Relaxed structures: YPtAs

In YPtAs, one Y atom in 12 (site 1 of 2) was replaced by La or Hf. All runs used one cell of 36 atoms, in which the atoms and the lattice relaxed.

YPtAs (P63/mmc), relaxed in HSE06:
{"group": "P6_3/mmc", "cell": {"a": 4.262, "c": 15.282}, "sites": [["As", "4f", "1/3", "2/3", 0.6177], ["Pt", "4f", "1/3", "2/3", 0.1334], ["Y", "2a", 0, 0, 0], ["Y", "2b", 0, 0, 0.25]]}

YPtAs (P63/mmc), relaxed in HSE12s:
{"group": "P6_3/mmc", "cell": {"a": 4.256, "c": 15.287}, "sites": [["As", "4f", "1/3", "2/3", 0.1181], ["Pt", "4f", "1/3", "2/3", 0.6329], ["Y", "2a", 0, 0, 0], ["Y", "2b", 0, 0, 0.25]]}

La substituting for Y (site 1 of 2) in YPtAs (P63/mmc), 1 in 12, relaxed in r2SCAN:
{"group": "P-31m", "cell": {"a": 7.407, "c": 15.446}, "sites": [["As", "6k", 0, 0.3335, 0.3836], ["As", "6k", 0, 0.3361, 0.12], ["La", "1a", 0, 0, 0], ["Pt", "6k", 0, 0.3331, 0.6335], ["Pt", "6k", 0, 0.3338, 0.8617], ["Y", "1b", 0, 0, 0.5], ["Y", "2c", "1/3", "2/3", 0], ["Y", "2d", "1/3", "2/3", 0.5], ["Y", "2e", 0, 0, 0.2521], ["Y", "4h", "1/3", "2/3", 0.2515]]}

La substituting for Y (site 1 of 2) in YPtAs (P63/mmc), 1 in 12, relaxed in PBEsol:
{"group": "P-31m", "cell": {"a": 7.368, "c": 15.185}, "sites": [["As", "6k", 0, 0.3334, 0.3847], ["As", "6k", 0, 0.3358, 0.1188], ["La", "1a", 0, 0, 0], ["Pt", "6k", 0, 0.3332, 0.635], ["Pt", "6k", 0, 0.3338, 0.8604], ["Y", "1b", 0, 0, 0.5], ["Y", "2c", "1/3", "2/3", 0], ["Y", "2d", "1/3", "2/3", 0.5], ["Y", "2e", 0, 0, 0.252], ["Y", "4h", "1/3", "2/3", 0.2514]]}

La substituting for Y (site 1 of 2) in YPtAs (P63/mmc), 1 in 12, relaxed in HSE06:
{"group": "P-31m", "cell": {"a": 7.398, "c": 15.36}, "sites": [["As", "6k", 0, 0.3335, 0.3833], ["As", "6k", 0, 0.3358, 0.1202], ["La", "1a", 0, 0, 0], ["Pt", "6k", 0, 0.3332, 0.6326], ["Pt", "6k", 0, 0.3339, 0.8626], ["Y", "1b", 0, 0, 0.5], ["Y", "2c", "1/3", "2/3", 0], ["Y", "2d", "1/3", "2/3", 0.5], ["Y", "2e", 0, 0, 0.252], ["Y", "4h", "1/3", "2/3", 0.2514]]}

La substituting for Y (site 1 of 2) in YPtAs (P63/mmc), 1 in 12, relaxed in HSE12s:
{"group": "P-31m", "cell": {"a": 7.388, "c": 15.368}, "sites": [["As", "6k", 0, 0.3334, 0.3828], ["As", "6k", 0, 0.3358, 0.1206], ["La", "1a", 0, 0, 0], ["Pt", "6k", 0, 0.3332, 0.632], ["Pt", "6k", 0, 0.334, 0.863], ["Y", "1b", 0, 0, 0.5], ["Y", "2c", "1/3", "2/3", 0], ["Y", "2d", "1/3", "2/3", 0.5], ["Y", "2e", 0, 0, 0.2521], ["Y", "4h", "1/3", "2/3", 0.2514]]}

Hf substituting for Y (site 1 of 2) in YPtAs (P63/mmc), 1 in 12, relaxed in r2SCAN:
{"group": "P-31m", "cell": {"a": 7.371, "c": 15.275}, "sites": [["As", "6k", 0, 0.3326, 0.113], ["As", "6k", 0, 0.3331, 0.3823], ["Hf", "1a", 0, 0, 0], ["Pt", "6k", 0, 0.3294, 0.8694], ["Pt", "6k", 0, 0.3336, 0.6368], ["Y", "1b", 0, 0, 0.5], ["Y", "2c", "1/3", "2/3", 0], ["Y", "2d", "1/3", "2/3", 0.5], ["Y", "2e", 0, 0, 0.2492], ["Y", "4h", "1/3", "2/3", 0.2495]]}

Hf substituting for Y (site 1 of 2) in YPtAs (P63/mmc), 1 in 12, relaxed in PBEsol:
{"group": "P-31m", "cell": {"a": 7.339, "c": 15.002}, "sites": [["As", "6k", 0, 0.3322, 0.112], ["As", "6k", 0, 0.3332, 0.3834], ["Hf", "1a", 0, 0, 0], ["Pt", "6k", 0, 0.3301, 0.8679], ["Pt", "6k", 0, 0.3336, 0.6381], ["Y", "1b", 0, 0, 0.5], ["Y", "2c", "1/3", "2/3", 0], ["Y", "2d", "1/3", "2/3", 0.5], ["Y", "2e", 0, 0, 0.2493], ["Y", "4h", "1/3", "2/3", 0.2495]]}

Hf substituting for Y (site 1 of 2) in YPtAs (P63/mmc), 1 in 12, relaxed in HSE06:
{"group": "P-31m", "cell": {"a": 7.361, "c": 15.206}, "sites": [["As", "6k", 0, 0.3328, 0.1135], ["As", "6k", 0, 0.3331, 0.3824], ["Hf", "1a", 0, 0, 0], ["Pt", "6k", 0, 0.3292, 0.8703], ["Pt", "6k", 0, 0.3336, 0.6362], ["Y", "1b", 0, 0, 0.5], ["Y", "2c", "1/3", "2/3", 0], ["Y", "2d", "1/3", "2/3", 0.5], ["Y", "2e", 0, 0, 0.2495], ["Y", "4h", "1/3", "2/3", 0.2498]]}

Hf substituting for Y (site 1 of 2) in YPtAs (P63/mmc), 1 in 12, relaxed in HSE12s:
{"group": "P-31m", "cell": {"a": 7.351, "c": 15.21}, "sites": [["As", "6k", 0, 0.333, 0.1142], ["As", "6k", 0, 0.3331, 0.3819], ["Hf", "1a", 0, 0, 0], ["Pt", "6k", 0, 0.3291, 0.8711], ["Pt", "6k", 0, 0.3336, 0.6355], ["Y", "1b", 0, 0, 0.5], ["Y", "2c", "1/3", "2/3", 0], ["Y", "2d", "1/3", "2/3", 0.5], ["Y", "2e", 0, 0, 0.2495], ["Y", "4h", "1/3", "2/3", 0.2498]]}
